Crystal record: Na3AsSe4 (I-43m)

This crystal was built from Na3PSe4 (I-43m) by replacing P by As.

Method
VASP relaxed the cell in PBEsol, with PBE PAW potentials (Na_pv, As, Se), a 450 eV cutoff, Gaussian smearing of 0.02 eV. That geometry also served for G0W0@PBE (VASP) and the hybrid HSE06+D3(BJ) (VASP). A copy was also relaxed with the machine-learned potential PET-OMAD-S.

Computing times, on virtual CPUs of a shared Intel Xeon server
Method | k-points | One run
PBEsol (VASP) | 5×5×5 | 33 s on 1 CPU
HSE06+D3(BJ) (VASP) | 3×3×3 | 4.7 min on 1 CPU
G0W0@PBE (VASP) | 2×2×2 | 7.3 min on 4 CPUs
PET-OMAD-S | n/a | under 1 s on 1 CPU
One run is the wall time to compute the 8-atom cell from scratch, at fixed geometry with those k-points, plus any analysis of its bands, orbitals and charges, which differs between methods.

The G0W0@PBE gap is rough, as its k-mesh is coarse.

Structure
The crystal is cubic (I-43m). Its primitive cell in fractional coordinates:
a, b, c = 6.313, 6.313, 6.313 Å; α, β, γ = 109.47°, 109.47°, 109.47°
Na 0 0.5 0.5
Na 0.5 0 0.5
Na 0.5 0.5 0
As 0 0 0
Se 0.3721 0 0
Se 0 0.3721 0
Se 0 0 0.3721
Se 0.6279 0.6279 0.6279

As has 4 Se at 2.35 Å.

Properties
Band gap (eV): PBEsol gives 0.38, G0W0@PBE gives 1.66, HSE06+D3(BJ) gives 1.35
Formation energy (eV/atom): PBEsol gives −0.676, PET-OMAD-S gives −0.674
Volume per atom (Å³): PBEsol gives 24.21, PET-OMAD-S gives 24.23
Bulk modulus (GPa): PBEsol gives 23, PET-OMAD-S gives 23
Harmonic-mean electron mass (m_e): PBEsol gives 0.437
Harmonic-mean hole mass (m_e): PBEsol gives 0.73
Shear modulus (GPa): PBEsol gives 7, PET-OMAD-S gives 6
Debye temperature from elasticity (K): PBEsol gives 156, PET-OMAD-S gives 145

In PBEsol the gap is direct; the valence edge is mainly Se p; the conduction edge is mainly Se p and As s.

Stability
At 0 K, PBEsol finds no imaginary vibration at the zone centre.